Relaxed structures: Mg2PbCl6

Biaxial strain was applied to Mg2PbCl6 in the (0001) plane. Positive strain is tensile. Indices refer to the conventional cell of the ordered crystal (P-31m). The atoms and the rest of the lattice relaxed, so that the only stress is the imposed one.

Mg2PbCl6 (P-31m), relaxed in TM (VASP):
{"group": "P-31m", "cell": {"a": 6.45, "c": 6.162}, "sites": [["Cl", "6k", 0, 0.3667, 0.2711], ["Mg", "2d", "1/3", "2/3", 0.5], ["Pb", "1a", 0, 0, 0]]}

Mg2PbCl6 (P-31m), -1.5% biaxial strain in the (0001) plane, relaxed in HSE06 (VASP):
{"group": "P-31m", "cell": {"a": 6.399, "c": 6.367}, "sites": [["Cl", "6k", 0, 0.3628, 0.2767], ["Mg", "2d", "1/3", "2/3", 0.5], ["Pb", "1a", 0, 0, 0]]}

Mg2PbCl6 (P-31m), -1.5% biaxial strain in the (0001) plane, relaxed in PBEsol (VASP):
{"group": "P-31m", "cell": {"a": 6.357, "c": 6.265}, "sites": [["Cl", "6k", 0, 0.3638, 0.2726], ["Mg", "2d", "1/3", "2/3", 0.5], ["Pb", "1a", 0, 0, 0]]}

Mg2PbCl6 (P-31m), -1.5% biaxial strain in the (0001) plane, relaxed in r2SCAN (VASP):
{"group": "P-31m", "cell": {"a": 6.381, "c": 6.324}, "sites": [["Cl", "6k", 0, 0.3639, 0.2748], ["Mg", "2d", "1/3", "2/3", 0.5], ["Pb", "1a", 0, 0, 0]]}

Mg2PbCl6 (P-31m), -1.5% biaxial strain in the (0001) plane, relaxed in TM (VASP):
{"group": "P-31m", "cell": {"a": 6.353, "c": 6.285}, "sites": [["Cl", "6k", 0, 0.3651, 0.2731], ["Mg", "2d", "1/3", "2/3", 0.5], ["Pb", "1a", 0, 0, 0]]}

Mg2PbCl6 (P-31m), +1.5% biaxial strain in the (0001) plane, relaxed in HSE06 (VASP):
{"group": "P-31m", "cell": {"a": 6.594, "c": 6.142}, "sites": [["Cl", "6k", 0, 0.3646, 0.2742], ["Mg", "2d", "1/3", "2/3", 0.5], ["Pb", "1a", 0, 0, 0]]}

Mg2PbCl6 (P-31m), +1.5% biaxial strain in the (0001) plane, relaxed in PBEsol (VASP):
{"group": "P-31m", "cell": {"a": 6.551, "c": 6.035}, "sites": [["Cl", "6k", 0, 0.3653, 0.2701], ["Mg", "2d", "1/3", "2/3", 0.5], ["Pb", "1a", 0, 0, 0]]}

Mg2PbCl6 (P-31m), +1.5% biaxial strain in the (0001) plane, relaxed in r2SCAN (VASP):
{"group": "P-31m", "cell": {"a": 6.575, "c": 6.099}, "sites": [["Cl", "6k", 0, 0.3658, 0.272], ["Mg", "2d", "1/3", "2/3", 0.5], ["Pb", "1a", 0, 0, 0]]}

Mg2PbCl6 (P-31m), +1.5% biaxial strain in the (0001) plane, relaxed in TM (VASP):
{"group": "P-31m", "cell": {"a": 6.547, "c": 6.048}, "sites": [["Cl", "6k", 0, 0.3674, 0.2698], ["Mg", "2d", "1/3", "2/3", 0.5], ["Pb", "1a", 0, 0, 0]]}

Mg2PbCl6 (P-31m), +3% biaxial strain in the (0001) plane, relaxed in HSE06 (VASP):
{"group": "P-31m", "cell": {"a": 6.691, "c": 6.038}, "sites": [["Cl", "6k", 0, 0.3648, 0.2734], ["Mg", "2d", "1/3", "2/3", 0.5], ["Pb", "1a", 0, 0, 0]]}

Mg2PbCl6 (P-31m), +3% biaxial strain in the (0001) plane, relaxed in PBEsol (VASP):
{"group": "P-31m", "cell": {"a": 6.648, "c": 5.928}, "sites": [["Cl", "6k", 0, 0.3651, 0.2695], ["Mg", "2d", "1/3", "2/3", 0.5], ["Pb", "1a", 0, 0, 0]]}

Mg2PbCl6 (P-31m), +3% biaxial strain in the (0001) plane, relaxed in r2SCAN (VASP):
{"group": "P-31m", "cell": {"a": 6.672, "c": 5.995}, "sites": [["Cl", "6k", 0, 0.3659, 0.2711], ["Mg", "2d", "1/3", "2/3", 0.5], ["Pb", "1a", 0, 0, 0]]}

Mg2PbCl6 (P-31m), +3% biaxial strain in the (0001) plane, relaxed in TM (VASP):
{"group": "P-31m", "cell": {"a": 6.643, "c": 5.94}, "sites": [["Cl", "6k", 0, 0.3675, 0.2688], ["Mg", "2d", "1/3", "2/3", 0.5], ["Pb", "1a", 0, 0, 0]]}

Mg2PbCl6 (P-31m), +3% biaxial strain in the (0001) plane, other dimensions held, relaxed in HSE06 (VASP):
{"group": "P-31m", "cell": {"a": 6.691, "c": 6.255}, "sites": [["Cl", "6k", 0, 0.3628, 0.2784], ["Mg", "2d", "1/3", "2/3", 0.5], ["Pb", "1a", 0, 0, 0]]}

Mg2PbCl6 (P-31m), +3% biaxial strain in the (0001) plane, other dimensions held, relaxed in PBEsol (VASP):
{"group": "P-31m", "cell": {"a": 6.648, "c": 6.147}, "sites": [["Cl", "6k", 0, 0.3627, 0.2748], ["Mg", "2d", "1/3", "2/3", 0.5], ["Pb", "1a", 0, 0, 0]]}

Mg2PbCl6 (P-31m), +3% biaxial strain in the (0001) plane, other dimensions held, relaxed in r2SCAN (VASP):
{"group": "P-31m", "cell": {"a": 6.672, "c": 6.209}, "sites": [["Cl", "6k", 0, 0.3636, 0.2763], ["Mg", "2d", "1/3", "2/3", 0.5], ["Pb", "1a", 0, 0, 0]]}

Mg2PbCl6 (P-31m), +3% biaxial strain in the (0001) plane, other dimensions held, relaxed in TM (VASP):
{"group": "P-31m", "cell": {"a": 6.643, "c": 6.163}, "sites": [["Cl", "6k", 0, 0.3649, 0.2744], ["Mg", "2d", "1/3", "2/3", 0.5], ["Pb", "1a", 0, 0, 0]]}
